Trigonal Nb3SnS7Se from first principles

Nb3SnS7Se was modelled from W3SnS7Se (P3m1; itself made from WS2 by substitution) by replacing W by Nb.

Method
The geometry is from r2SCAN+D3(BJ) (our DFT code, 500 eV cutoff) under symmetry constraints. Values from rVV10 (our DFT code) and LDA (VASP) follow a separate relaxation.

Computing times, on virtual CPUs of a shared AMD EPYC server
Method | k-points | One run
r2SCAN+D3(BJ) (our DFT code) | 11×11×2 | 73 s on 1 CPU
rVV10 (our DFT code) | 11×11×2 | 49 s on 1 CPU
LDA (VASP) | 11×11×2 | not given
r2SCAN (our DFT code) | 11×11×2 | 57 s on 1 CPU
One run is the wall time to compute the 12-atom cell from scratch, at fixed geometry with those k-points, plus any analysis of its bands, orbitals and charges, which differs between methods.

A machine-learned potential finds that this structure, once disturbed, distorts and gains at least 54 meV per atom. The formation energy's elemental references include the S8 molecule. The density of states is a broadened average over interpolated bands, and can be 20% or more from the value at the Fermi level itself.

Structure
The crystal is trigonal (P3m1). Its primitive cell in POSCAR format:
Nb3SnS7Se
1.0
3.4097 0 0
-1.7048 2.9529 0
0 0 24.565
S Se Sn Nb
7 1 1 3
Direct
0.6667 0.3333 0.31
0 0 0.0648
0.6667 0.3333 0.4422
0 0 0.1893
0.6667 0.3333 0.8082
0 0 0.5628
0 0 0.6871
0.6667 0.3333 0.9385
0 0 0.3761
0.6667 0.3333 0.1272
0.6667 0.3333 0.6249
0 0 0.8688

Stability
At 0 K, r2SCAN+D3(BJ) finds it unstable, with imaginary vibration at the zone centre (down to 41i cm⁻¹).

Properties
Property | r2SCAN+D3(BJ) | rVV10 | LDA
Formation energy (eV/atom) | −0.970 | −0.858 | −0.895
Volume per atom (Å³) | 20.61 | 21.20 | 19.32
Density of states within 0.4 eV of E_F (states/eV per atom) | 0.57 | 0.62 | 0.60
Highest phonon at Γ (cm⁻¹) | 384 | 360 | n/a

It has no band gap in r2SCAN+D3(BJ), and the states at the Fermi level are mainly Nb d and S p. The tight-binding model GFN1-xTB disagrees on the volume per atom, giving 16.57 Å³. The hybrid HSE06+D3(BJ) in the program VASP has no result, as it failed a test of convergence.